Relaxed structures: PbGe

One point defect at a time was put into PbGe: Ge vacancy; Pb vacancy. The perfect cell has 32 atoms. Its lattice was held, and the atoms relaxed.

A neutral Ge vacancy in PbGe (F-43m), 32-atom cell, relaxed in PBEsol (VASP):
{"group": "I-43m", "cell": {"a": 12.644}, "sites": [["Ge", "6b", 0, 0, 0.5], ["Ge", "24g", 0.0046, 0.2445, 0.2445], ["Pb", "8c", 0.1029, 0.1029, 0.1029], ["Pb", "24g", 0.1268, 0.1268, 0.6272]]}

A neutral Pb vacancy in PbGe (F-43m), 32-atom cell, relaxed in PBEsol (VASP):
{"group": "I-43m", "cell": {"a": 12.644}, "sites": [["Ge", "8c", 0.0839, 0.0839, 0.9161], ["Ge", "24g", 0.1267, 0.3711, 0.6289], ["Pb", "6b", 0, 0, 0.5], ["Pb", "24g", 0.0054, 0.2383, 0.7617]]}
